Trigonal LaBi2ScO6 from first principles

LaBi2ScO6 was modelled from LaBi2FeO6 (R3; itself made from BiFeO3 by substitution) by replacing Fe by Sc.

We optimised the atoms and lattice with plane-wave PBE in VASP, keeping the symmetry. For comparison we relaxed it with the machine-learned potential PET-OMat-S.

Computing times, on virtual CPUs of a shared server
Method | k-points | One run
PBE (VASP) | 6×6×6 | 2.4 min on 8 CPUs
PET-OMat-S | n/a | under 1 s on 1 CPU
One run is the wall time to compute the 10-atom cell from scratch, at fixed geometry with those k-points, plus any analysis of its bands, orbitals and charges, which differs between methods.

Spin-orbit coupling is left out of the properties listed below, though the crystal holds Bi.

data_LaBi2ScO6
_symmetry_space_group_name_H-M 'R3'
_symmetry_Int_Tables_number 146
_cell_length_a 6.039
_cell_length_b 6.039
_cell_length_c 15.164
_cell_angle_alpha 90
_cell_angle_beta 90
_cell_angle_gamma 120
loop_
_atom_site_label
_atom_site_fract_x
_atom_site_fract_y
_atom_site_fract_z
O1 0.3484 0.2764 0.2219
O2 0.0625 0.4095 0.0502
Sc1 0 0 0.2805
La1 0 0 0.7694
Bi1 0 0 0.4909
Bi2 0 0 0.9889

La has 6 O at 2.34 to 2.53 Å; Sc has 6 O at 2.12 to 2.23 Å; Bi has 6 O at 2.28 to 2.59 Å.

Property | PBE | PET-OMat-S
Band gap (eV) | 3.04 | n/a
Formation energy (eV/atom) | −2.310 | n/a
Volume per atom (Å³) | 15.97 | 15.92
Bulk modulus (GPa) | n/a | 78
Harmonic-mean electron mass (m_e) | 0.965 | n/a

In PBE the gap is indirect; the valence edge is mainly O p.

At 0 K, PET-OMat-S finds no imaginary vibration in a supercell of 80 atoms.